Relaxed structures: BaHfS3

In BaHfS3, one Hf atom in 6 was replaced by V, Nb or Bi. All runs used one cell of 30 atoms, in which the atoms and the lattice relaxed.

BaHfS3 (started in Cmmm), relaxed in PBE0:
{"group": "C2/m", "cell": {"a": 6.906, "b": 14.595, "c": 4.964, "beta": 90.01}, "sites": [["Ba", "4g", 0, 0.1508, 0], ["Hf", "4h", 0, 0.3789, 0.5], ["S", "4f", 0.25, 0.25, 0.5], ["S", "4g", 0, 0.3666, 0], ["S", "4i", 0.2403, 0, 0.4998]]}

V substituting for Hf in BaHfS3 (Cmmm), 1 in 6, spin-polarized, relaxed in r2SCAN:
30
Lattice="-6.9107 0 -4.8803 -3.468 -7.2447 4.8975 -3.468 7.2447 4.8975" pbc="T T T"
S -5.222 -0.085 -2.357
S -8.579 -0.001 -2.449
S -8.636 3.635 -2.354
S -3.386 -1.872 -0.15
Ba -6.914 -2.13 -0.032
S -3.296 1.955 -0.008
Ba -6.933 2.164 0.07
S -5.179 -3.627 2.337
S -5.266 -0.009 2.312
Hf -3.464 -1.769 2.409
Hf -3.498 1.792 2.441
S -5.212 3.628 2.416
Hf -6.923 -5.583 2.457
Hf -10.383 -1.769 2.506
Hf -10.348 1.792 2.474
S -8.635 3.628 2.498
V -6.923 5.521 2.457
S -8.667 -3.627 2.578
S -8.581 -0.009 2.602
Ba -6.914 2.164 4.845
Ba -3.468 -5.082 4.898
Ba -6.933 -2.13 4.947
S -3.468 -1.912 4.898
S -3.468 1.845 4.898
S -10.551 1.955 4.923
Ba -3.468 5.093 4.898
S -10.461 -1.872 5.065
S -8.625 -0.085 7.271
S -5.211 3.635 7.268
S -5.268 -0.001 7.364

V substituting for Hf in BaHfS3 (Cmmm), 1 in 6, spin-polarized, relaxed in PBEsol:
30
Lattice="-6.7708 0 -4.8143 -3.4176 -7.1425 4.8594 -3.4176 7.1425 4.8594" pbc="T T T"
S -8.386 0.014 -2.389
S -5.17 -0.12 -2.33
S -8.485 3.594 -2.31
S -3.321 -1.827 -0.137
Ba -6.787 -2.103 -0.012
S -3.237 1.926 -0.004
Ba -6.803 2.141 0.067
S -5.224 -0.008 2.238
S -5.095 -3.59 2.336
Hf -3.414 -1.737 2.39
Hf -3.458 1.763 2.423
S -5.144 3.593 2.412
Hf -6.803 -5.564 2.452
Hf -10.192 -1.737 2.515
Hf -10.148 1.763 2.481
S -8.462 3.593 2.493
V -6.803 5.43 2.452
S -8.511 -3.59 2.569
S -8.382 -0.008 2.667
Ba -6.803 2.141 4.838
Ba -3.418 -4.986 4.859
Ba -6.819 -2.103 4.916
S -3.418 -1.849 4.859
S -3.418 1.8 4.859
S -10.369 1.926 4.909
Ba -3.418 5.019 4.859
S -10.285 -1.827 5.042
S -8.436 -0.12 7.234
S -5.122 3.594 7.214
S -5.22 0.014 7.294

V substituting for Hf in BaHfS3 (Cmmm), 1 in 6, spin-polarized, relaxed in PBE0:
30
Lattice="-6.8909 0 -4.8722 -3.4685 -7.2432 4.9042 -3.4685 7.2432 4.9042" pbc="T T T"
S -8.553 0.004 -2.416
S -5.186 -0.108 -2.336
S -8.624 3.642 -2.347
S -3.348 -1.894 -0.152
Ba -6.885 -2.143 -0.03
S -3.257 1.965 -0.006
Ba -6.943 2.183 0.082
S -5.163 -3.635 2.33
S -5.256 -0.01 2.294
Hf -3.453 -1.762 2.411
Hf -3.493 1.788 2.441
S -5.21 3.625 2.406
Hf -6.914 -5.57 2.468
Hf -10.375 -1.762 2.525
Hf -10.335 1.788 2.495
S -8.618 3.625 2.53
V -6.914 5.515 2.468
S -8.665 -3.635 2.606
S -8.571 -0.01 2.642
Ba -3.468 -5.047 4.904
S -3.468 -1.912 4.904
S -3.468 1.868 4.904
S -10.571 1.965 4.942
Ba -6.885 2.183 4.854
Ba -3.468 5.077 4.904
Ba -6.942 -2.143 4.966
S -10.48 -1.894 5.088
S -8.642 -0.108 7.272
S -5.204 3.642 7.283
S -5.275 0.004 7.352

Nb substituting for Hf in BaHfS3 (Cmmm), 1 in 6, spin-polarized, relaxed in r2SCAN:
30
Lattice="-6.9308 0 -4.9342 -3.461 -7.2622 4.928 -3.461 7.2622 4.928" pbc="T T T"
S -8.606 -0.008 -2.478
S -5.293 -0.026 -2.387
S -8.648 3.632 -2.424
S -3.396 -1.869 -0.074
Ba -6.937 -2.157 -0.017
S -3.351 1.936 -0.013
Ba -6.929 2.175 0.03
S -5.2 -3.621 2.377
S -5.266 -0.007 2.39
S -5.201 3.629 2.425
Hf -6.926 -5.597 2.461
S -8.652 -3.621 2.545
Hf -10.381 -1.781 2.465
Hf -3.472 -1.781 2.456
S -8.587 -0.007 2.532
Hf -10.373 1.773 2.466
Hf -3.479 1.773 2.456
S -8.652 3.629 2.496
Nb -6.926 5.545 2.461
Ba -3.461 -5.095 4.928
Ba -6.915 -2.157 4.939
S -3.461 -1.927 4.928
S -10.502 1.936 4.935
S -3.461 1.896 4.928
Ba -6.924 2.175 4.892
Ba -3.461 5.089 4.928
S -10.457 -1.869 4.996
S -8.559 -0.026 7.308
S -5.205 3.632 7.345
S -5.247 -0.008 7.4

Nb substituting for Hf in BaHfS3 (Cmmm), 1 in 6, spin-polarized, relaxed in PBEsol (doubtful):
30
Lattice="-6.7586 0 -4.8865 -3.3861 -7.1749 4.896 -3.3861 7.1749 4.896" pbc="T T T"
S -5.162 -0.067 -2.422
S -8.325 0.009 -2.437
S -8.464 3.605 -2.415
Ba -6.766 -2.14 0.013
S -3.355 -1.837 -0.046
S -3.34 1.889 -0.002
Ba -6.774 2.156 0.028
S -5.06 -3.609 2.409
Hf -3.378 -1.735 2.436
S -5.192 -0.004 2.405
Hf -3.386 1.733 2.447
S -5.094 3.597 2.434
Hf -6.765 -5.488 2.453
S -8.471 -3.609 2.496
Hf -10.152 -1.735 2.47
S -8.338 -0.004 2.501
Hf -10.145 1.733 2.458
S -8.437 3.597 2.472
Nb -6.765 5.424 2.453
Ba -3.386 -5.008 4.896
Ba -6.765 -2.14 4.893
S -3.386 -1.87 4.896
S -10.191 1.889 4.907
S -3.386 1.884 4.896
Ba -6.757 2.156 4.878
Ba -3.386 5.04 4.896
S -10.176 -1.837 4.951
S -8.369 -0.067 7.327
S -5.206 0.009 7.343
S -5.066 3.605 7.321

Nb substituting for Hf in BaHfS3 (Cmmm), 1 in 6, spin-polarized, relaxed in PBE0:
30
Lattice="-6.9204 0 -4.933 -3.456 -7.2633 4.9271 -3.456 7.2633 4.9271" pbc="T T T"
S -8.592 -0.01 -2.47
S -5.278 -0.032 -2.36
S -8.634 3.633 -2.419
S -3.367 -1.879 -0.083
Ba -6.927 -2.171 -0.023
S -3.313 1.951 -0.015
Ba -6.925 2.196 0.033
S -5.193 -3.62 2.36
S -5.256 -0.006 2.375
S -5.195 3.627 2.41
Hf -6.916 -5.607 2.461
Hf -10.366 -1.778 2.469
Hf -3.467 -1.778 2.452
S -8.577 -0.006 2.546
Hf -10.361 1.769 2.469
Hf -3.471 1.769 2.452
S -8.638 3.627 2.511
Nb -6.916 5.541 2.461
S -8.64 -3.62 2.562
Ba -3.456 -5.074 4.927
Ba -6.906 -2.171 4.945
S -3.456 -1.937 4.927
S -3.456 1.909 4.927
S -10.519 1.951 4.937
Ba -6.907 2.196 4.888
Ba -3.456 5.069 4.927
S -10.466 -1.879 5.004
S -8.554 -0.032 7.281
S -5.198 3.633 7.34
S -5.241 -0.01 7.391

Bi substituting for Hf in BaHfS3 (Cmmm), 1 in 6, spin-polarized, relaxed in r2SCAN:
30
Lattice="-6.9704 0 -4.8715 -3.5992 -7.3972 5.0244 -3.5992 7.3972 5.0244" pbc="T T T"
S -5.4 0.266 -2.279
S -8.741 -0.041 -2.12
S -3.24 1.931 0.041
Ba -7.176 -2.249 0.064
S -3.111 -2.158 0.139
Ba -6.986 2.158 0.088
S -5.313 0.009 2.302
S -5.381 -3.569 2.418
S -5.22 3.633 2.368
S -1.899 -3.772 2.521
Hf -3.58 -1.755 2.549
Hf -3.518 1.818 2.532
Hf -7.084 -5.449 2.589
Hf -10.589 -1.755 2.628
Hf -10.651 1.818 2.646
Bi -7.084 5.816 2.589
S -12.269 -3.772 2.656
S -8.788 -3.569 2.759
S -8.948 3.633 2.809
S -8.855 0.009 2.875
Ba -3.599 -5.241 5.024
S -11.058 -2.158 5.038
S -3.599 -2.087 5.024
S -3.599 1.96 5.024
Ba -3.599 5.062 5.024
Ba -6.993 -2.249 5.113
S -10.929 1.931 5.137
Ba -7.183 2.158 5.089
S -5.428 -0.041 7.298
S -8.769 0.266 7.456

Bi substituting for Hf in BaHfS3 (Cmmm), 1 in 6, spin-polarized, relaxed in PBEsol:
30
Lattice="-6.7953 0 -4.7503 -3.5992 -7.3155 5.0287 -3.5992 7.3155 5.0287" pbc="T T T"
S -5.337 0.276 -2.295
S -8.554 -0.028 -1.911
S -3.223 1.891 0.081
Ba -6.767 2.119 0.073
Ba -7.063 -2.241 0.158
S -3.054 -2.18 0.194
S -5.28 0.015 2.221
S -5.15 3.632 2.393
S -5.331 -3.52 2.5
S -1.911 -3.737 2.552
Hf -3.559 -1.719 2.569
Hf -3.493 1.8 2.562
Hf -6.997 -5.408 2.654
Hf -10.434 -1.719 2.739
Hf -10.501 1.8 2.745
Bi -6.997 5.741 2.654
S -12.082 -3.737 2.755
S -8.663 -3.52 2.807
S -8.844 3.632 2.914
S -8.714 0.015 3.087
Ba -3.599 -5.143 5.029
S -3.599 -2.033 5.029
S -3.599 1.929 5.029
Ba -3.599 4.983 5.029
S -10.939 -2.18 5.113
Ba -6.931 -2.241 5.149
S -10.771 1.891 5.226
Ba -7.227 2.119 5.234
S -5.439 -0.028 7.219
S -8.657 0.276 7.602

Bi substituting for Hf in BaHfS3 (Cmmm), 1 in 6, spin-polarized, relaxed in PBE0:
30
Lattice="-6.9643 0 -4.8257 -3.6318 -7.3986 5.0283 -3.6318 7.3986 5.0283" pbc="T T T"
S -5.381 0.269 -2.253
S -8.658 3.629 -2.286
S -8.753 -0.045 -2.055
Ba -7.236 -2.272 0.082
S -3.077 -2.196 0.126
S -3.2 1.959 0.053
Ba -6.956 2.156 0.099
S -5.317 0.013 2.247
S -5.408 -3.553 2.405
S -5.221 3.645 2.36
Hf -3.597 -1.745 2.548
Hf -3.537 1.826 2.538
Hf -7.114 -5.437 2.615
Bi -7.114 5.846 2.615
Hf -10.631 -1.745 2.683
Hf -10.69 1.826 2.693
S -8.82 -3.553 2.826
S -9.007 3.645 2.871
S -8.911 0.013 2.983
Ba -3.632 -5.231 5.028
S -3.632 -2.1 5.028
S -3.632 1.937 5.028
Ba -3.632 5.008 5.028
Ba -6.991 -2.272 5.148
S -11.151 -2.196 5.105
Ba -7.272 2.156 5.132
S -11.027 1.959 5.178
S -5.475 -0.045 7.286
S -8.847 0.269 7.484
S -5.57 3.629 7.517
